Relaxed structures: Ta3W13

In Ta3W13, a fraction x of the Ta atoms was replaced by Nb. Every composition used one cell of 16 atoms with 3 of these sites, and the atoms and the lattice relaxed.

Ta2NbW13 (Amm2), relaxed in PBEsol (VASP):
{"group": "Amm2", "cell": {"a": 6.346, "b": 8.981, "c": 8.986}, "sites": [["Nb", "2a", 0, 0, 0.9993], ["Ta", "4c", 0.2508, 0, 0.7464], ["W", "2a", 0, 0, 0.495], ["W", "2b", 0.5, 0, 0.4949], ["W", "2b", 0.5, 0, 0.9993], ["W", "4c", 0.2509, 0, 0.2481], ["W", "4d", 0, 0.2479, 0.2471], ["W", "4e", 0.5, 0.2479, 0.2471], ["W", "8f", 0.2508, 0.2493, 0.4972]]}

TaNb2W13 (Amm2), relaxed in PBEsol (VASP):
{"group": "Amm2", "cell": {"a": 6.346, "b": 8.98, "c": 8.981}, "sites": [["Nb", "4c", 0.2511, 0, 0.7462], ["Ta", "2a", 0, 0, 0.9988], ["W", "2a", 0, 0, 0.4955], ["W", "2b", 0.5, 0, 0.4953], ["W", "2b", 0.5, 0, 0.9988], ["W", "4c", 0.2511, 0, 0.2483], ["W", "4d", 0, 0.2484, 0.2472], ["W", "4e", 0.5, 0.2483, 0.2471], ["W", "8f", 0.251, 0.249, 0.4972]]}

Nb3W13 (Amm2), relaxed in PBEsol (VASP):
{"group": "Amm2", "cell": {"a": 6.345, "b": 8.982, "c": 8.974}, "sites": [["Nb", "2a", 0, 0, 0.9983], ["Nb", "4c", 0.2507, 0, 0.7466], ["W", "2a", 0, 0, 0.4956], ["W", "2b", 0.5, 0, 0.4955], ["W", "2b", 0.5, 0, 0.999], ["W", "4c", 0.2508, 0, 0.248], ["W", "4d", 0, 0.2481, 0.2471], ["W", "4e", 0.5, 0.2483, 0.2472], ["W", "8f", 0.2508, 0.2491, 0.4972]]}
